Relaxed structures: ZrWB4

Shear strain was applied to ZrWB4 between [1-100] and [0001]. The strain is the decrease of the right angle between them, in hundredths of a radian. Indices refer to the conventional cell of the ordered crystal (P-6m2). Only the atoms relaxed in the strained cells.

ZrWB4 (P-6m2), +1.8% shear strain between [1-100] and [0001], relaxed in PBE (VASP):
{"group": "Cm", "cell": {"a": 5.312, "b": 3.067, "c": 14.925, "beta": 91.03}, "sites": [["B", "2a", 0.0017, 0, 0.7159], ["B", "2a", 0.1638, 0.5, 0.2462], ["B", "2a", 0.1671, 0.5, 0], ["B", "2a", 0.1689, 0.5, 0.7538], ["B", "2a", 0.3331, 0, 0.5], ["B", "2a", 0.3337, 0, 0], ["B", "2a", 0.4981, 0.5, 0.2841], ["B", "2a", 0.4998, 0.5, 0.5], ["W", "2a", 0.166, 0.5, 0.3916], ["W", "2a", 0.1669, 0.5, 0.6084], ["Zr", "2a", 0.0025, 0, 0.1198], ["Zr", "2a", 0.4983, 0.5, 0.8802]]}

ZrWB4 (P-6m2), +3.6% shear strain between [1-100] and [0001], relaxed in PBE (VASP):
{"group": "Cm", "cell": {"a": 5.312, "b": 3.067, "c": 14.927, "beta": 92.06}, "sites": [["B", "2a", 0.0035, 0, 0.716], ["B", "2a", 0.1596, 0.5, 0.2463], ["B", "2a", 0.1686, 0.5, 0], ["B", "2a", 0.171, 0.5, 0.7537], ["B", "2a", 0.3323, 0, 0.5], ["B", "2a", 0.3353, 0, 0], ["B", "2a", 0.4955, 0.5, 0.284], ["B", "2a", 0.4992, 0.5, 0.5], ["W", "2a", 0.1645, 0.5, 0.3916], ["W", "2a", 0.1668, 0.5, 0.6085], ["Zr", "2a", 0.0062, 0, 0.1197], ["Zr", "2a", 0.4976, 0.5, 0.8802]]}

ZrWB4 (P-6m2), +5.4% shear strain between [1-100] and [0001], relaxed in PBE (VASP):
{"group": "Cm", "cell": {"a": 5.314, "b": 3.067, "c": 14.93, "beta": 93.09}, "sites": [["B", "2a", 0.0053, 0, 0.7161], ["B", "2a", 0.1528, 0.5, 0.2466], ["B", "2a", 0.172, 0.5, 0.9999], ["B", "2a", 0.1732, 0.5, 0.7537], ["B", "2a", 0.3306, 0, 0.5001], ["B", "2a", 0.3387, 0, 0.9999], ["B", "2a", 0.4915, 0.5, 0.2838], ["B", "2a", 0.4976, 0.5, 0.5], ["W", "2a", 0.1615, 0.5, 0.3916], ["W", "2a", 0.1663, 0.5, 0.6085], ["Zr", "2a", 0.0123, 0, 0.1195], ["Zr", "2a", 0.4983, 0.5, 0.8803]]}
